Relaxed structures: MgIr4

The outermost plane of Ir on both faces of a (110) film of MgIr4 was replaced by Cu, Ru or Pt. The film has 15 atoms in its cell. They relaxed, at the in-plane lattice that an earlier step gave it.

A (110) film of MgIr4, about 13 Å thick ({210} on the underlying cubic axes), relaxed in PBEsol:
15
Lattice="3.8456 0 0 -1.9228 4.3046 0 0 0 25.1294" pbc="T T F"
Ir 1.923 3.534 6.774
Ir 0 1.77 7.294
Mg 1.923 0.075 8.24
Ir 1.923 2.544 9.117
Ir 0 0.885 10.046
Ir 0 3.395 10.772
Ir 1.923 1.749 11.677
Mg 0 0 12.565
Ir 0 2.556 13.452
Ir 1.923 0.909 14.357
Ir 1.923 3.42 15.083
Ir 0 1.761 16.012
Mg 0 4.23 16.889
Ir 1.923 2.535 17.835
Ir 0 0.771 18.355

A (110) film of MgIr4, about 13 Å thick ({210} on the underlying cubic axes), with Cu for the outermost Ir, relaxed in PBEsol:
15
Lattice="3.8456 0 0 -1.9228 4.3046 0 0 0 24.5807" pbc="T T F"
Cu 1.923 3.318 6.416
Ir 0 1.823 7.237
Mg 1.923 0.057 7.813
Ir 1.923 2.528 8.904
Ir 0 0.843 9.748
Ir 0 3.411 10.52
Ir 1.923 1.744 11.409
Mg 0 0 12.29
Ir 0 2.56 13.171
Ir 1.923 0.894 14.061
Ir 1.923 3.462 14.832
Ir 0 1.777 15.676
Mg 0 4.247 16.768
Ir 1.923 2.482 17.344
Cu 0 0.986 18.164

A (110) film of MgIr4, about 13 Å thick ({210} on the underlying cubic axes), with Ru for the outermost Ir, relaxed in PBEsol:
15
Lattice="3.8456 0 0 -1.9228 4.3046 0 0 0 24.5807" pbc="T T F"
Ru 1.923 3.506 6.49
Ir 0 1.77 7.058
Mg 1.923 0.078 7.963
Ir 1.923 2.562 8.822
Ir 0 0.893 9.762
Ir 0 3.404 10.496
Ir 1.923 1.745 11.407
Mg 0 0 12.29
Ir 0 2.559 13.174
Ir 1.923 0.9 14.085
Ir 1.923 3.411 14.818
Ir 0 1.743 15.758
Mg 0 4.226 16.618
Ir 1.923 2.535 17.523
Ru 0 0.799 18.091

A (110) film of MgIr4, about 13 Å thick ({210} on the underlying cubic axes), with Pt for the outermost Ir, relaxed in PBEsol:
15
Lattice="3.8456 0 0 -1.9228 4.3046 0 0 0 24.5807" pbc="T T F"
Pt 1.923 3.513 6.44
Ir 0 1.767 7.127
Mg 1.923 0.056 7.921
Ir 1.923 2.528 8.881
Ir 0 0.863 9.753
Ir 0 3.404 10.509
Ir 1.923 1.754 11.402
Mg 0 0 12.29
Ir 0 2.551 13.179
Ir 1.923 0.901 14.072
Ir 1.923 3.442 14.827
Ir 0 1.777 15.7
Mg 0 4.249 16.66
Ir 1.923 2.537 17.453
Pt 0 0.792 18.141
